Relaxed structures: Cd2Hg2SeTe3

In Cd2Hg2SeTe3, one Hg atom in 8 was replaced by Cu or Au. All runs used one cell of 32 atoms, in which the atoms and the lattice relaxed.

Cd2Hg2SeTe3 (Pmm2), relaxed in r2SCAN+D4:
{"group": "Pmm2", "cell": {"a": 4.559, "b": 9.112, "c": 6.41}, "sites": [["Cd", "1a", 0, 0, 0.0287], ["Cd", "1b", 0, 0.5, 0.9887], ["Hg", "2h", 0.5, 0.2412, 0.4926], ["Se", "1c", 0.5, 0, 0.2478], ["Te", "1d", 0.5, 0.5, 0.247], ["Te", "2g", 0, 0.2414, 0.7513]]}

Cu substituting for Hg in Cd2Hg2SeTe3 (Pmm2), 1 in 8, relaxed in r2SCAN:
32
Lattice="-9.0438 0.0009 -6.414 9.0438 0.0009 -6.414 0 -9.0732 6.4152" pbc="T T T"
Te -0.025 -2.191 -11.224
Hg 2.261 -2.183 -9.555
Te -2.252 -4.516 -7.985
Se -2.261 -0.018 -8.009
Cd -0.002 -0.062 -6.563
Cd 4.524 -0.062 -6.563
Cd -4.562 -0.018 -6.633
Cd 0.023 -4.491 -6.295
Cd 4.499 -4.491 -6.295
Te 0.018 -6.89 -4.826
Te -4.496 -2.192 -4.81
Te 0.221 -2.19 -4.706
Te 4.301 -2.19 -4.706
Hg -2.149 -2.196 -3.226
Hg 6.671 -2.196 -3.226
Hg -2.256 -6.874 -3.148
Hg 6.778 -6.874 -3.148
Hg 2.261 -6.768 -3.085
Cu 2.261 -2.141 -3.119
Te 2.261 -4.322 -1.708
Se 2.261 -0.181 -1.695
Se 2.261 -9.043 -1.595
Te -6.783 -4.576 -1.61
Te -2.27 -4.517 -1.571
Se -2.261 -0.019 -1.595
Cd 0.04 -0.019 -0.219
Cd 0.058 -4.528 0.036
Cd 4.464 -4.528 0.036
Te -4.539 -6.891 1.588
Te 0.004 -6.878 1.577
Te 4.518 -6.878 1.577
Hg 2.261 -7.001 3.278

Cu substituting for Hg in Cd2Hg2SeTe3 (Pmm2), 1 in 8, relaxed in PBEsol:
32
Lattice="-8.9573 -0.0054 -6.3567 8.9573 -0.0054 -6.3567 0 -8.9784 6.349" pbc="T T T"
Te -0.026 -2.184 -11.13
Hg 2.239 -2.169 -9.476
Te -2.228 -4.484 -7.919
Se -2.237 -0.027 -7.938
Cd -4.52 -0.023 -6.575
Cd 0.001 -0.068 -6.499
Cd 4.477 -0.068 -6.499
Cd 0.023 -4.448 -6.24
Cd 4.456 -4.448 -6.24
Te 0.015 -6.829 -4.793
Te -4.452 -2.178 -4.773
Te 0.222 -2.176 -4.654
Te 4.257 -2.176 -4.654
Hg -2.138 -2.176 -3.186
Hg 6.617 -2.176 -3.186
Hg -2.236 -6.812 -3.128
Hg 6.715 -6.812 -3.128
Hg 2.239 -6.717 -3.074
Cu 2.239 -2.122 -3.089
Te 2.239 -4.28 -1.712
Se 2.239 -0.186 -1.689
Se 2.239 -8.958 -1.592
Te -6.718 -4.529 -1.597
Te -2.251 -4.479 -1.562
Se -2.242 -0.022 -1.582
Cd 0.041 -0.018 -0.219
Cd 0.059 -4.48 0.025
Cd 4.42 -4.48 0.025
Te -4.494 -6.824 1.564
Te 0.007 -6.809 1.554
Te 4.472 -6.809 1.554
Hg 2.239 -6.914 3.247

Cu substituting for Hg in Cd2Hg2SeTe3 (Pmm2), 1 in 8, relaxed in r2SCAN+D4:
32
Lattice="-9.0051 0.0007 -6.3858 9.0051 0.0007 -6.3858 0 -9.0329 6.3867" pbc="T T T"
Te -0.025 -2.181 -11.174
Hg 2.251 -2.171 -9.512
Se -2.251 -0.019 -7.977
Te -2.243 -4.493 -7.948
Cd -4.541 -0.017 -6.607
Cd -0.005 -0.065 -6.538
Cd 4.507 -0.065 -6.538
Cd 0.023 -4.473 -6.265
Cd 4.479 -4.473 -6.265
Te 0.018 -6.863 -4.804
Te -4.477 -2.181 -4.789
Te 0.223 -2.179 -4.685
Te 4.279 -2.179 -4.685
Hg -2.139 -2.188 -3.215
Hg 6.642 -2.188 -3.215
Hg -2.246 -6.839 -3.133
Hg 6.749 -6.839 -3.133
Hg 2.251 -6.738 -3.069
Cu 2.251 -2.132 -3.104
Te 2.251 -4.3 -1.702
Se 2.251 -0.182 -1.687
Se 2.251 -9.001 -1.587
Te -6.754 -4.556 -1.605
Te -2.26 -4.494 -1.562
Se -2.251 -0.02 -1.591
Cd 0.039 -0.018 -0.221
Cd 0.061 -4.51 0.039
Cd 4.442 -4.51 0.039
Te -4.521 -6.863 1.581
Te 0.004 -6.851 1.57
Te 4.499 -6.851 1.57
Hg 2.251 -6.969 3.265

Au substituting for Hg in Cd2Hg2SeTe3 (Pmm2), 1 in 8, relaxed in r2SCAN:
32
Lattice="-9.0825 0.0009 -6.4391 9.0825 0.0009 -6.4391 0 -9.1167 6.4404" pbc="T T T"
Te -0.01 -2.196 -11.278
Hg -2.337 -2.196 -9.66
Hg 2.271 -2.198 -9.6
Te -2.275 -4.542 -8.034
Se -2.28 -0.006 -8.047
Cd -0.012 -0.032 -6.612
Cd 4.553 -0.032 -6.612
Cd -4.563 -4.56 -6.37
Cd 0.001 -4.532 -6.348
Cd 4.541 -4.532 -6.348
Te 0.014 -6.907 -4.835
Te -4.532 -2.197 -4.839
Te 0.107 -2.201 -4.797
Te 4.434 -2.201 -4.797
Hg -2.269 -6.909 -3.171
Hg -2.204 -2.197 -3.22
Hg 2.271 -6.857 -3.108
Au 2.271 -2.23 -3.146
Se 2.271 -9.111 -1.597
Te -6.812 -4.569 -1.602
Te -2.266 -4.543 -1.595
Te 2.271 -4.472 -1.627
Se 2.271 -0.071 -1.635
Se -2.262 -0.007 -1.608
Cd -4.567 -9.11 -0.198
Cd 0.022 -4.561 0.069
Te -4.555 -6.908 1.604
Te 0.008 -6.921 1.598
Te 4.534 -6.921 1.598
Hg 2.271 -6.982 3.305
Hg -2.272 -6.91 3.268
Cd 0.025 -9.111 6.241

Au substituting for Hg in Cd2Hg2SeTe3 (Pmm2), 1 in 8, relaxed in PBEsol:
32
Lattice="-9.0018 -0.0036 -6.382 9.0018 -0.0036 -6.382 0 -9.0261 6.3769" pbc="T T T"
Te -0.008 -2.188 -11.186
Hg -2.302 -2.182 -9.564
Hg 2.25 -2.18 -9.521
Te -2.254 -4.508 -7.967
Te 2.25 -4.526 -7.969
Se -2.257 -0.014 -7.978
Cd -0.009 -0.04 -6.548
Cd 4.51 -0.04 -6.548
Cd -4.527 -4.523 -6.325
Cd 0 -4.492 -6.294
Cd 4.501 -4.492 -6.294
Te 0.013 -6.847 -4.798
Te -4.493 -2.185 -4.804
Te 0.107 -2.188 -4.744
Te 4.394 -2.188 -4.744
Hg -2.199 -2.179 -3.182
Hg -2.25 -6.848 -3.146
Hg 2.25 -6.808 -3.091
Au 2.25 -2.18 -3.111
Se 2.25 -9.029 -1.59
Te -2.247 -4.505 -1.585
Te 2.25 -4.425 -1.635
Se 2.25 -0.071 -1.629
Se -2.244 -0.011 -1.596
Cd -4.523 -9.024 -0.201
Cd 0.026 -4.519 0.057
Te 0.009 -6.856 1.576
Te 4.492 -6.856 1.576
Te -4.513 -6.843 1.584
Hg -2.25 -6.845 3.236
Hg 2.25 -6.893 3.269
Cd 0.022 -9.021 6.181

Au substituting for Hg in Cd2Hg2SeTe3 (Pmm2), 1 in 8, relaxed in r2SCAN+D4:
32
Lattice="-9.0445 0.001 -6.4105 9.0445 0.001 -6.4105 0 -9.0779 6.4118" pbc="T T T"
Te -0.01 -2.185 -11.229
Hg -2.328 -2.187 -9.617
Hg 2.261 -2.188 -9.559
Te -2.266 -4.521 -7.998
Se -2.27 -0.006 -8.013
Cd -0.012 -0.034 -6.587
Cd 4.534 -0.034 -6.587
Cd -4.544 -4.543 -6.338
Cd 0 -4.513 -6.319
Cd 4.522 -4.513 -6.319
Te 0.015 -6.88 -4.814
Te -4.512 -2.186 -4.818
Te 0.108 -2.19 -4.777
Te 4.415 -2.19 -4.777
Hg -2.259 -6.877 -3.157
Hg -2.195 -2.188 -3.206
Hg 2.261 -6.826 -3.092
Au 2.261 -2.218 -3.128
Se 2.261 -9.072 -1.591
Te -6.783 -4.549 -1.595
Te -2.256 -4.522 -1.588
Te 2.261 -4.453 -1.617
Se 2.261 -0.07 -1.628
Se -2.252 -0.007 -1.602
Cd -4.547 -9.071 -0.199
Cd 0.022 -4.543 0.073
Te -4.537 -6.881 1.597
Te 0.008 -6.896 1.59
Te 4.514 -6.896 1.59
Hg -2.263 -6.878 3.254
Hg 2.261 -6.949 3.291
Cd 0.024 -9.072 6.211
